Relaxed structures: BaAg3Te3

One point defect at a time was put into BaAg3Te3: Ag vacancy; Te vacancy; Ba vacancy. The perfect cell has 28 atoms. Its lattice was held, and the atoms relaxed.

BaAg3Te3 (R-3), relaxed in r2SCAN:
{"group": "R-3", "cell": {"a": 7.999, "c": 24.24}, "sites": [["Ag", "18f", 0.004, 0.3537, 0.127], ["Ba", "6c", 0, 0, 0.3338], ["Te", "18f", 0.0019, 0.32, 0.9121]]}

BaAg3Te3 (R-3), relaxed in PBEsol:
{"group": "R-3", "cell": {"a": 7.849, "c": 23.668}, "sites": [["Ag", "18f", 0.0052, 0.3594, 0.1272], ["Ba", "6c", 0, 0, 0.3339], ["Te", "18f", 0.0026, 0.3144, 0.9129]]}

A neutral Ag vacancy in BaAg3Te3 (R-3), 28-atom cell, relaxed in r2SCAN:
27
Lattice="-7.9995 0 0 3.9997 -6.9277 0 3.9997 -2.3092 16.1599" pbc="T T T"
Te -1.438 -6.963 2.111
Te 2.714 -4.758 2.136
Te -1.262 -2.282 2.125
Ag 1.198 -7.011 3.051
Ag -2.609 -4.547 3.087
Ag 1.43 -2.457 3.082
Ag -1.39 -7.028 4.981
Ag 2.815 -4.557 5.003
Ag -1.417 -2.181 4.99
Te 1.29 -6.807 5.923
Te -2.553 -4.607 5.958
Te 1.275 -2.366 5.952
Ba 3.973 -6.903 8.107
Ba -3.985 -2.267 8.091
Te -1.295 -6.778 10.239
Te 2.557 -4.552 10.253
Te -1.325 -2.306 10.308
Ag 1.32 -2.111 11.135
Ag 1.391 -6.956 11.194
Ag -2.79 -4.526 11.168
Ag -1.393 -6.898 13.153
Ag 2.633 -4.796 13.169
Te 1.368 -2.382 13.916
Te 1.287 -7.112 13.987
Te -2.686 -4.55 13.974
Ba 4.023 -6.978 16.102
Ba 0.016 -4.676 16.13

A neutral Ag vacancy in BaAg3Te3 (R-3), 28-atom cell, relaxed in PBEsol:
27
Lattice="-7.8493 0 0 3.9247 -6.7977 0 3.9247 -2.2659 15.7788" pbc="T T T"
Te -1.448 -6.838 2.006
Te 2.699 -4.72 2.094
Te -1.197 -2.22 2.07
Ag 1.137 -6.902 2.969
Ag -2.522 -4.448 3.034
Ag 1.451 -2.436 3.012
Ag -1.385 -6.918 4.829
Ag 2.806 -4.454 4.911
Ag -1.422 -2.112 4.882
Te 1.238 -6.633 5.791
Te 1.227 -2.339 5.828
Te -2.452 -4.522 5.857
Ba 3.879 -6.763 7.92
Ba -3.918 -2.212 7.905
Te -1.256 -6.584 9.963
Te 2.457 -4.448 10.005
Te -1.304 -2.272 10.077
Ag 1.311 -2.007 10.832
Ag 1.356 -6.823 10.937
Ag -2.792 -4.437 10.904
Ag -1.381 -6.758 12.837
Ag 2.584 -4.763 12.881
Te 1.304 -2.361 13.557
Te 1.267 -7.079 13.676
Te -2.621 -4.405 13.659
Ba 3.984 -6.844 15.726
Ba 0.048 -4.628 15.754

A neutral Te vacancy in BaAg3Te3 (R-3), 28-atom cell, relaxed in r2SCAN:
27
Lattice="-7.9995 0 0 3.9997 -6.9277 0 3.9997 -2.3092 16.1599" pbc="T T T"
Ba 0.033 -4.684 0.039
Ba -4.034 -2.312 0.056
Te -1.476 -6.928 2.111
Te 2.74 -4.762 2.099
Te -1.241 -2.214 2.053
Ag 1.176 -6.987 3.005
Ag -2.591 -4.459 3.033
Ag 1.434 -2.468 3.026
Ag -1.447 -2.153 4.909
Ag -1.41 -7.097 4.962
Ag 2.875 -4.572 4.956
Te 1.272 -6.784 5.896
Te -2.501 -4.614 5.922
Te 1.242 -2.438 5.918
Ba -3.976 -2.253 7.847
Ba 4.023 -6.953 7.853
Te -1.278 -6.827 9.954
Te -1.319 -2.326 9.988
Ag 4.925 -8.365 11.348
Ag 0.883 -7.729 11.425
Ag -1.775 -4.596 11.45
Ag -1.235 -2.284 13.118
Ag -1.377 -6.847 13.17
Ag 2.599 -4.76 13.623
Te -2.716 -4.536 14.045
Te 1.412 -2.329 13.971
Te 1.256 -7.057 14.11

A neutral Te vacancy in BaAg3Te3 (R-3), 28-atom cell, relaxed in PBEsol:
27
Lattice="-7.8493 0 0 3.9247 -6.7977 0 3.9247 -2.2659 15.7788" pbc="T T T"
Ba 0.051 -4.612 0.045
Ba -3.948 -2.274 0.063
Te -1.497 -6.801 2.038
Te 2.715 -4.715 2.048
Te -1.18 -2.136 1.981
Ag 1.114 -6.871 2.937
Ag -2.516 -4.342 2.958
Ag 1.436 -2.453 2.975
Ag -1.412 -7 4.839
Ag -1.451 -2.08 4.788
Ag 2.838 -4.474 4.858
Te 1.209 -6.622 5.773
Te -2.41 -4.526 5.792
Te 1.172 -2.419 5.808
Ba 3.926 -6.784 7.666
Ba -3.919 -2.232 7.664
Te -1.219 -6.651 9.67
Te -1.274 -2.288 9.727
Ag 4.865 -8.183 11.041
Ag 0.868 -7.583 11.149
Ag -1.795 -4.503 11.172
Ag -1.185 -2.237 12.788
Ag -1.348 -6.701 12.861
Ag 2.54 -4.716 13.326
Te 1.416 -2.295 13.631
Te -2.671 -4.429 13.746
Te 1.216 -6.98 13.828

A neutral Ba vacancy in BaAg3Te3 (R-3), 28-atom cell, relaxed in r2SCAN:
{"group": "R3", "cell": {"a": 7.999, "c": 48.48}, "sites": [["Ag", "9b", 0, 0.6763, 0.6038], ["Ag", "9b", 0.0007, 0.3197, 0.7298], ["Ag", "9b", 0.0036, 0.6492, 0.4356], ["Ag", "9b", 0.0167, 0.3336, 0.8974], ["Ba", "3a", 0, 0, 0.1667], ["Ba", "3a", 0, 0, 0.667], ["Ba", "3a", 0, 0, 0.8332], ["Te", "9b", 0, 0.3417, 0.6223], ["Te", "9b", 0.0002, 0.6795, 0.5441], ["Te", "9b", 0.0123, 0.6777, 0.0443], ["Te", "9b", 0.0148, 0.3469, 0.1227]]}

A neutral Ba vacancy in BaAg3Te3 (R-3), 28-atom cell, relaxed in PBEsol:
{"group": "R3", "cell": {"a": 7.849, "c": 47.336}, "sites": [["Ag", "9b", 0, 0.6811, 0.6037], ["Ag", "9b", 0.0047, 0.6468, 0.4353], ["Ag", "9b", 0.02, 0.3337, 0.8979], ["Ag", "9b", 0.0203, 0.3532, 0.3965], ["Ba", "3a", 0, 0, 0.1667], ["Ba", "3a", 0, 0, 0.667], ["Ba", "3a", 0, 0, 0.8331], ["Te", "9b", 0.0003, 0.6839, 0.5438], ["Te", "9b", 0.0129, 0.3334, 0.9566], ["Te", "9b", 0.0171, 0.6832, 0.0434], ["Te", "9b", 0.0199, 0.3512, 0.1229]]}
